Relaxed structures: La6As2SbBi3

Hydrostatic pressure was applied to La6As2SbBi3. The atoms and the lattice relaxed at each pressure.

La6As2SbBi3 (C2/m), relaxed in HISS:
{"group": "C2/m", "cell": {"a": 19.956, "b": 4.566, "c": 9.175, "beta": 103.5}, "sites": [["As", "4i", 0.1681, 0.5, 0.8354], ["Bi", "2a", 0, 0, 0], ["Bi", "4i", 0.1649, 0.5, 0.3321], ["La", "4i", 0.0057, 0.5, 0.7509], ["La", "4i", 0.1674, 0, 0.5964], ["La", "4i", 0.1712, 0, 0.0734], ["Sb", "2c", 0, 0, 0.5]]}

La6As2SbBi3 (C2/m), relaxed in HSE06:
{"group": "C2/m", "cell": {"a": 19.936, "b": 4.56, "c": 9.166, "beta": 103.52}, "sites": [["As", "4i", 0.1681, 0.5, 0.8353], ["Bi", "2a", 0, 0, 0], ["Bi", "4i", 0.1648, 0.5, 0.332], ["La", "4i", 0.0058, 0.5, 0.7508], ["La", "4i", 0.1674, 0, 0.5966], ["La", "4i", 0.1712, 0, 0.0732], ["Sb", "2c", 0, 0, 0.5]]}

La6As2SbBi3 (C2/m), at 1.5 GPa, relaxed in r2SCAN:
{"group": "C2/m", "cell": {"a": 19.849, "b": 4.541, "c": 9.124, "beta": 103.51}, "sites": [["As", "4i", 0.1681, 0.5, 0.8353], ["Bi", "2a", 0, 0, 0], ["Bi", "4i", 0.1647, 0.5, 0.3321], ["La", "4i", 0.0059, 0.5, 0.7508], ["La", "4i", 0.1674, 0, 0.5968], ["La", "4i", 0.1712, 0, 0.0731], ["Sb", "2c", 0, 0, 0.5]]}

La6As2SbBi3 (C2/m), at 1.5 GPa, relaxed in PBEsol:
{"group": "C2/m", "cell": {"a": 19.552, "b": 4.471, "c": 8.987, "beta": 103.63}, "sites": [["As", "4i", 0.1681, 0.5, 0.835], ["Bi", "2a", 0, 0, 0], ["Bi", "4i", 0.1641, 0.5, 0.3319], ["La", "4i", 0.0065, 0.5, 0.7506], ["La", "4i", 0.1674, 0, 0.5976], ["La", "4i", 0.1713, 0, 0.0723], ["Sb", "2c", 0, 0, 0.5]]}

La6As2SbBi3 (C2/m), at 1.5 GPa, relaxed in HSE06:
{"group": "C2/m", "cell": {"a": 19.775, "b": 4.523, "c": 9.09, "beta": 103.54}, "sites": [["As", "4i", 0.168, 0.5, 0.8352], ["Bi", "2a", 0, 0, 0], ["Bi", "4i", 0.1646, 0.5, 0.332], ["La", "4i", 0.006, 0.5, 0.7508], ["La", "4i", 0.1674, 0, 0.5967], ["La", "4i", 0.1712, 0, 0.0731], ["Sb", "2c", 0, 0, 0.5]]}

La6As2SbBi3 (C2/m), at 3 GPa, relaxed in r2SCAN:
{"group": "C2/m", "cell": {"a": 19.699, "b": 4.507, "c": 9.055, "beta": 103.52}, "sites": [["As", "4i", 0.1681, 0.5, 0.8352], ["Bi", "2a", 0, 0, 0], ["Bi", "4i", 0.1645, 0.5, 0.332], ["La", "4i", 0.006, 0.5, 0.7508], ["La", "4i", 0.1674, 0, 0.5969], ["La", "4i", 0.1711, 0, 0.073], ["Sb", "2c", 0, 0, 0.5]]}

La6As2SbBi3 (C2/m), at 3 GPa, relaxed in PBEsol:
{"group": "C2/m", "cell": {"a": 19.41, "b": 4.438, "c": 8.922, "beta": 103.64}, "sites": [["As", "4i", 0.168, 0.5, 0.8348], ["Bi", "2a", 0, 0, 0], ["Bi", "4i", 0.1639, 0.5, 0.3319], ["La", "4i", 0.0066, 0.5, 0.7506], ["La", "4i", 0.1674, 0, 0.5976], ["La", "4i", 0.1712, 0, 0.0722], ["Sb", "2c", 0, 0, 0.5]]}

La6As2SbBi3 (C2/m), at 3 GPa, relaxed in HSE06:
{"group": "C2/m", "cell": {"a": 19.627, "b": 4.488, "c": 9.023, "beta": 103.54}, "sites": [["As", "4i", 0.168, 0.5, 0.8351], ["Bi", "2a", 0, 0, 0], ["Bi", "4i", 0.1644, 0.5, 0.332], ["La", "4i", 0.0061, 0.5, 0.7508], ["La", "4i", 0.1675, 0, 0.5968], ["La", "4i", 0.1711, 0, 0.073], ["Sb", "2c", 0, 0, 0.5]]}

La6As2SbBi3 (C2/m), at 6 GPa, relaxed in r2SCAN:
{"group": "C2/m", "cell": {"a": 19.437, "b": 4.447, "c": 8.934, "beta": 103.52}, "sites": [["As", "4i", 0.1681, 0.5, 0.835], ["Bi", "2a", 0, 0, 0], ["Bi", "4i", 0.1642, 0.5, 0.332], ["La", "4i", 0.0062, 0.5, 0.7508], ["La", "4i", 0.1674, 0, 0.597], ["La", "4i", 0.171, 0, 0.0729], ["Sb", "2c", 0, 0, 0.5]]}

La6As2SbBi3 (C2/m), at 6 GPa, relaxed in PBEsol:
{"group": "C2/m", "cell": {"a": 19.16, "b": 4.381, "c": 8.804, "beta": 103.66}, "sites": [["As", "4i", 0.1681, 0.5, 0.8347], ["Bi", "2a", 0, 0, 0], ["Bi", "4i", 0.1636, 0.5, 0.3318], ["La", "4i", 0.0068, 0.5, 0.7507], ["La", "4i", 0.1675, 0, 0.5976], ["La", "4i", 0.1712, 0, 0.0722], ["Sb", "2c", 0, 0, 0.5]]}

La6As2SbBi3 (C2/m), at 6 GPa, relaxed in HISS:
{"group": "C2/m", "cell": {"a": 19.401, "b": 4.437, "c": 8.918, "beta": 103.5}, "sites": [["As", "4i", 0.168, 0.5, 0.835], ["Bi", "2a", 0, 0, 0], ["Bi", "4i", 0.1642, 0.5, 0.332], ["La", "4i", 0.0061, 0.5, 0.7509], ["La", "4i", 0.1675, 0, 0.5967], ["La", "4i", 0.171, 0, 0.0731], ["Sb", "2c", 0, 0, 0.5]]}

La6As2SbBi3 (C2/m), at 6 GPa, relaxed in HSE06:
{"group": "C2/m", "cell": {"a": 19.367, "b": 4.429, "c": 8.902, "beta": 103.53}, "sites": [["As", "4i", 0.168, 0.5, 0.8349], ["Bi", "2a", 0, 0, 0], ["Bi", "4i", 0.1641, 0.5, 0.332], ["La", "4i", 0.0063, 0.5, 0.7508], ["La", "4i", 0.1675, 0, 0.5969], ["La", "4i", 0.171, 0, 0.0729], ["Sb", "2c", 0, 0, 0.5]]}
